V2TiSe4Te2 (P-6m2)

This crystal was modelled from W2MoSe4Te2 (P-6m2) by replacing W by V, then replacing Mo by Ti.

rev-vdW-DF2: plane-wave DFT (VASP), gave the structure
mBEEF: meta-GGA DFT (VASP), at the rev-vdW-DF2 geometry
LDA: plane-wave DFT (GPAW), at the rev-vdW-DF2 geometry

Computing times, on virtual CPUs of a shared Intel Xeon server
Method | k-points | One run
rev-vdW-DF2 (VASP) | 11×11×2 | not given
LDA (GPAW) | 11×11×2 | 3.4 min on 4 CPUs
mBEEF (VASP) | 11×11×2 | not given
PBEsol+DMFT (w2dynamics) | 12×12×2 | not given
One run is the wall time to compute the 9-atom cell from scratch, at fixed geometry with those k-points, plus any analysis of its bands, orbitals and charges, which differs between methods. DMFT's k-points and times are for primitive cells, which can have fewer atoms, and one run covers its bands and all the iterations of its loop.

mBEEF is a meta-GGA that was fitted to molecules, solids and adsorption together. The density of states is a broadened average over interpolated bands, and can be 20% or more from the value at the Fermi level itself. The spins were started parallel, and another order may lie lower. A review of the runs doubts the spin moment per atom and density of states from LDA (GPAW), as the smearing may have much effect on the result.

The crystal is hexagonal, P-6m2 (No. 187), with a = 3.405 Å, c = 20.245 Å. Its sites are Se 2g (0, 0, 0.2564), 2g (0, 0, 0.4115); Ti 1a (0, 0, 0); Te 2i (2/3, 1/3, 0.0956); V 2i (2/3, 1/3, 0.3343).

Property | Method and value
Formation energy (eV/atom) | rev-vdW-DF2 gives −0.623
Spin moment per atom (μB) | rev-vdW-DF2 gives 0.19, mBEEF gives 0.34, LDA gives 0.12
Volume per atom (Å³) | rev-vdW-DF2 gives 22.59
Density of states at E_F (states/eV per atom) | rev-vdW-DF2 gives 0.71, mBEEF gives 0.51, LDA gives 0.87

It has no band gap in rev-vdW-DF2, and the states at the Fermi level are mainly V d and Ti d. The hybrid HSE06 in the program VASP has no result, as it failed a test of convergence. Dynamical mean-field theory (PBEsol+DMFT in w2dynamics; U = 3.7 eV and J = 0.57 eV on Ti d; U = 4.9 eV and J = 0.64 eV on V d; a static U of 3 eV on Se p and 2 eV on Te p) describes the paramagnet at 600 K. Such results depend on U and J, and some true Mott insulators stay metals. The paramagnet is a metal whose quasiparticles are damped, so its mass enhancement is rough. It has a mass enhancement of 1.6 and no large unscreened d moment.